CaMgF2I2 (R-3m)

This crystal was built from CaCdF2I2 (R-3m; itself made from CdF2 by substitution) by replacing Cd by Mg.

Structure relaxed by PBE in the program VASP. Also run on that structure: the hybrid HSE06@PBE (GPAW). Relaxed separately: the machine-learned potential PET-MAD-S 1.6+D3(BJ).

Computing times, on virtual CPUs of a shared server
Method | k-points | One run
PBE (VASP) | 5×5×5 | not given
HSE06@PBE (GPAW) | 3×3×3 | 1.8 min on 2 CPUs
PET-MAD-S 1.6+D3(BJ) | n/a | under 1 s on 1 CPU
One run is the wall time to compute the 6-atom cell from scratch, at fixed geometry with those k-points, plus any analysis of its bands, orbitals and charges, which differs between methods.

A machine-learned potential finds that this structure, once disturbed, distorts and gains at least 523 meV per atom. Spin-orbit coupling is left out of the properties listed below, though the crystal holds I. The formation energy's elemental references include the I2 molecule.

data_CaMgF2I2
_symmetry_space_group_name_H-M 'R-3m'
_symmetry_Int_Tables_number 166
_cell_length_a 5.829
_cell_length_b 5.829
_cell_length_c 20.703
_cell_angle_alpha 90
_cell_angle_beta 90
_cell_angle_gamma 120
loop_
_atom_site_label
_atom_site_fract_x
_atom_site_fract_y
_atom_site_fract_z
F1 0 0 0.3971
Ca1 0 0 0.5
Mg1 0 0 0
I1 0 0 0.1251

At 0 K, PET-MAD-S 1.6+D3(BJ) finds it unstable against strain.

Method | Band gap (eV) | Formation energy (eV/atom) | Volume per atom (Å³)
PBE | 3.15 | −1.942 | 33.85
HSE06@PBE | 4.27 | n/a | n/a
PET-MAD-S 1.6+D3(BJ) | n/a | −2.148 | 31.85

In PBE the gap is indirect; the valence edge is mainly I p and F p.